Relaxed structures: CsKHgTe

In CsKHgTe, every Cs atom was replaced by Li, Na or Tl. Each began in the structure of CsKHgTe, and the atoms and the lattice relaxed within its symmetry.

CsKHgTe (F-43m), relaxed in PBEsol (VASP):
{"group": "F-43m", "cell": {"a": 8.532}, "sites": [["Cs", "4a", 0, 0, 0], ["Hg", "4c", 0.25, 0.25, 0.25], ["K", "4b", 0, 0, 0.5], ["Te", "4d", 0.25, 0.25, 0.75]]}

CsKHgTe (F-43m), relaxed in r2SCAN (VASP):
{"group": "F-43m", "cell": {"a": 8.701}, "sites": [["Cs", "4a", 0, 0, 0], ["Hg", "4c", 0.25, 0.25, 0.25], ["K", "4b", 0, 0, 0.5], ["Te", "4d", 0.25, 0.25, 0.75]]}

CsKHgTe (F-43m), relaxed in MS-B86bl (VASP):
{"group": "F-43m", "cell": {"a": 8.959}, "sites": [["Cs", "4a", 0, 0, 0], ["Hg", "4c", 0.25, 0.25, 0.25], ["K", "4b", 0, 0, 0.5], ["Te", "4d", 0.25, 0.25, 0.75]]}

CsKHgTe (F-43m), relaxed in AM05 (SIESTA):
{"group": "F-43m", "cell": {"a": 8.541}, "sites": [["Cs", "4a", 0, 0, 0], ["Hg", "4c", 0.25, 0.25, 0.25], ["K", "4b", 0, 0, 0.5], ["Te", "4d", 0.25, 0.25, 0.75]]}

LiKHgTe (F-43m), unstable to distortion according to a learned potential, relaxed in PBEsol (VASP):
{"group": "F-43m", "cell": {"a": 7.656}, "sites": [["Hg", "4c", 0.25, 0.25, 0.25], ["K", "4b", 0, 0, 0.5], ["Li", "4a", 0, 0, 0], ["Te", "4d", 0.25, 0.25, 0.75]]}

LiKHgTe (F-43m), unstable to distortion according to a learned potential, relaxed in r2SCAN (VASP):
{"group": "F-43m", "cell": {"a": 7.795}, "sites": [["Hg", "4c", 0.25, 0.25, 0.25], ["K", "4b", 0, 0, 0.5], ["Li", "4a", 0, 0, 0], ["Te", "4d", 0.25, 0.25, 0.75]]}

LiKHgTe (F-43m), unstable to distortion according to a learned potential, relaxed in MS-B86bl (VASP):
{"group": "F-43m", "cell": {"a": 7.921}, "sites": [["Hg", "4c", 0.25, 0.25, 0.25], ["K", "4b", 0, 0, 0.5], ["Li", "4a", 0, 0, 0], ["Te", "4d", 0.25, 0.25, 0.75]]}

LiKHgTe (F-43m), unstable to distortion according to a learned potential, relaxed in AM05 (SIESTA):
{"group": "F-43m", "cell": {"a": 7.644}, "sites": [["Hg", "4c", 0.25, 0.25, 0.25], ["K", "4b", 0, 0, 0.5], ["Li", "4a", 0, 0, 0], ["Te", "4d", 0.25, 0.25, 0.75]]}

NaKHgTe (F-43m), relaxed in PBEsol (VASP):
{"group": "F-43m", "cell": {"a": 7.865}, "sites": [["Hg", "4c", 0.25, 0.25, 0.25], ["K", "4b", 0, 0, 0.5], ["Na", "4a", 0, 0, 0], ["Te", "4d", 0.25, 0.25, 0.75]]}

NaKHgTe (F-43m), relaxed in r2SCAN (VASP):
{"group": "F-43m", "cell": {"a": 7.972}, "sites": [["Hg", "4c", 0.25, 0.25, 0.25], ["K", "4b", 0, 0, 0.5], ["Na", "4a", 0, 0, 0], ["Te", "4d", 0.25, 0.25, 0.75]]}

NaKHgTe (F-43m), relaxed in MS-B86bl (VASP):
{"group": "F-43m", "cell": {"a": 8.149}, "sites": [["Hg", "4c", 0.25, 0.25, 0.25], ["K", "4b", 0, 0, 0.5], ["Na", "4a", 0, 0, 0], ["Te", "4d", 0.25, 0.25, 0.75]]}

NaKHgTe (F-43m), relaxed in AM05 (SIESTA):
{"group": "F-43m", "cell": {"a": 7.869}, "sites": [["Hg", "4c", 0.25, 0.25, 0.25], ["K", "4b", 0, 0, 0.5], ["Na", "4a", 0, 0, 0], ["Te", "4d", 0.25, 0.25, 0.75]]}

TlKHgTe (F-43m), relaxed in PBEsol (VASP):
{"group": "F-43m", "cell": {"a": 7.987}, "sites": [["Hg", "4c", 0.25, 0.25, 0.25], ["K", "4b", 0, 0, 0.5], ["Te", "4d", 0.25, 0.25, 0.75], ["Tl", "4a", 0, 0, 0]]}

TlKHgTe (F-43m), relaxed in MS-B86bl (VASP):
{"group": "F-43m", "cell": {"a": 8.287}, "sites": [["Hg", "4c", 0.25, 0.25, 0.25], ["K", "4b", 0, 0, 0.5], ["Te", "4d", 0.25, 0.25, 0.75], ["Tl", "4a", 0, 0, 0]]}

TlKHgTe (F-43m), relaxed in AM05 (SIESTA):
{"group": "F-43m", "cell": {"a": 7.994}, "sites": [["Hg", "4c", 0.25, 0.25, 0.25], ["K", "4b", 0, 0, 0.5], ["Te", "4d", 0.25, 0.25, 0.75], ["Tl", "4a", 0, 0, 0]]}
